Relaxed structures: AlGaPSb

In AlGaPSb, a fraction x of the P atoms was replaced by As. Every composition used one cell of 8 atoms with 2 of these sites, and the atoms and the lattice relaxed.

AlGaPSb (Pm), relaxed in PBE (VASP):
{"group": "Pm", "cell": {"a": 7.173, "b": 4.147, "c": 7.206, "beta": 109.26}, "sites": [["Al", "1a", 0.0084, 0, 0.0282], ["Al", "1a", 0.4919, 0, 0.4742], ["Ga", "1b", 0.5083, 0.5, 0.0214], ["Ga", "1b", 0.9927, 0.5, 0.4812], ["P", "1a", 0.1265, 0, 0.3771], ["P", "1b", 0.6232, 0.5, 0.3731], ["Sb", "1a", 0.6247, 0, 0.8697], ["Sb", "1b", 0.1243, 0.5, 0.8751]]}

AlGaPSb (Pm), relaxed in r2SCAN (VASP):
{"group": "Pm", "cell": {"a": 7.103, "b": 4.108, "c": 7.14, "beta": 109.25}, "sites": [["Al", "1a", 0.008, 0, 0.027], ["Al", "1a", 0.4924, 0, 0.475], ["Ga", "1b", 0.5082, 0.5, 0.0216], ["Ga", "1b", 0.993, 0.5, 0.4816], ["P", "1a", 0.1259, 0, 0.3768], ["P", "1b", 0.6242, 0.5, 0.3731], ["Sb", "1a", 0.6239, 0, 0.8705], ["Sb", "1b", 0.1246, 0.5, 0.8743]]}

AlGaPSb (Pm), relaxed in PBE+D3 (CP2K):
{"group": "Pm", "cell": {"a": 7.139, "b": 4.129, "c": 7.166, "beta": 109.25}, "sites": [["Al", "1a", 0.0085, 0, 0.028], ["Al", "1a", 0.4917, 0, 0.4738], ["Ga", "1b", 0.5086, 0.5, 0.021], ["Ga", "1b", 0.9923, 0.5, 0.4818], ["P", "1a", 0.1263, 0, 0.3775], ["P", "1b", 0.6231, 0.5, 0.3733], ["Sb", "1a", 0.6254, 0, 0.8688], ["Sb", "1b", 0.1242, 0.5, 0.8759]]}

Al2Ga2AsPSb2 (Pm), relaxed in r2SCAN (VASP):
{"group": "Pm", "cell": {"a": 7.177, "b": 4.148, "c": 7.198, "beta": 109.33}, "sites": [["Al", "1a", 0.0036, 0, 0.0181], ["Al", "1a", 0.501, 0, 0.4787], ["As", "1a", 0.127, 0, 0.3766], ["Ga", "1b", 0.507, 0.5, 0.0221], ["Ga", "1b", 0.9897, 0.5, 0.4845], ["P", "1b", 0.6255, 0.5, 0.3738], ["Sb", "1a", 0.6219, 0, 0.8721], ["Sb", "1b", 0.1242, 0.5, 0.874]]}

Al2Ga2AsPSb2 (Pm), relaxed in PBE+D3 (CP2K):
{"group": "Pm", "cell": {"a": 7.221, "b": 4.172, "c": 7.233, "beta": 109.32}, "sites": [["Al", "1a", 0.0049, 0, 0.0178], ["Al", "1a", 0.5002, 0, 0.4787], ["As", "1a", 0.1268, 0, 0.3765], ["Ga", "1b", 0.5083, 0.5, 0.0227], ["Ga", "1b", 0.9872, 0.5, 0.4836], ["P", "1b", 0.6238, 0.5, 0.3747], ["Sb", "1a", 0.6242, 0, 0.8715], ["Sb", "1b", 0.1246, 0.5, 0.8745]]}
